Crystal record: HfV2NiSi2 (R-3m)

HfV2NiSi2 was built from TiV2NiSi2 (R-3m; itself made from NiSi2 by substitution) by replacing Ti by Hf.

Method
VASP relaxed the cell in r2SCAN, with PBE PAW potentials (Si, V_sv, Ni, Hf_pv), a 500 eV cutoff, Gaussian smearing of 0.1 eV. That geometry also served for RPA@r2SCAN (VASP). A copy was also relaxed with PBEsol (GPAW).

Computing times, on virtual CPUs of a shared Intel Xeon server
Method | k-points | One run
r2SCAN (VASP) | 11×11×11 | not given
r2SCAN (GPAW) | 11×11×11 | 15 min on 8 CPUs
PBEsol (GPAW) | 11×11×11 | 4.4 min on 8 CPUs
TM (VASP) | 11×11×11 | not given
RPA@r2SCAN (VASP) | n/a | not given
One run is the wall time to compute the 6-atom cell from scratch, at fixed geometry with those k-points, plus any analysis of its bands, orbitals and charges, which differs between methods. The RPA's time for a cell covers about twenty starts of its program, on the primitive cell and several k-meshes, which count as one run.

The properties listed below are for a state with no moment on Ni. The RPA's numerical error is about 5 meV per atom in a crystal with a clear gap and 15 in one without, or at times three times that, so it doesn't resolve smaller differences. Its formation energies count from magnetic elements whose own energies can be 0.1 to 0.2 eV per atom off. The density of states is a broadened average over interpolated bands, and can be 20% or more from the value at the Fermi level itself. The k-mesh alone can make changes of about 3% in the density of states, so its trend here is hardly resolved.

Structure
The crystal is trigonal (R-3m). Its primitive cell in extended XYZ format, in Å:
6
Lattice="1.8807 -3.2575 0 1.8807 3.2575 0 -1.8807 1.0858 7.9882" pbc="T T T"
Si 0 0 2.33
Si 1.881 1.086 5.658
Hf 0 2.172 3.994
V 1.881 -1.086 1.015
V 0 2.172 6.974
Ni 0 0 0

Properties
Property | r2SCAN | PBEsol | RPA@r2SCAN
Formation energy (eV/atom) | −0.102 | −0.085 | −0.036
Volume per atom (Å³) | 16.31 | 16.10 | n/a
Density of states at E_F (states/eV per atom) | 0.77 | 1.06 | n/a

It has no band gap in r2SCAN, and the states at the Fermi level are mainly V d and Ni d.

Stability
At 0 K, the machine-learned potential SevenNet-l3i5 finds it unstable against strain.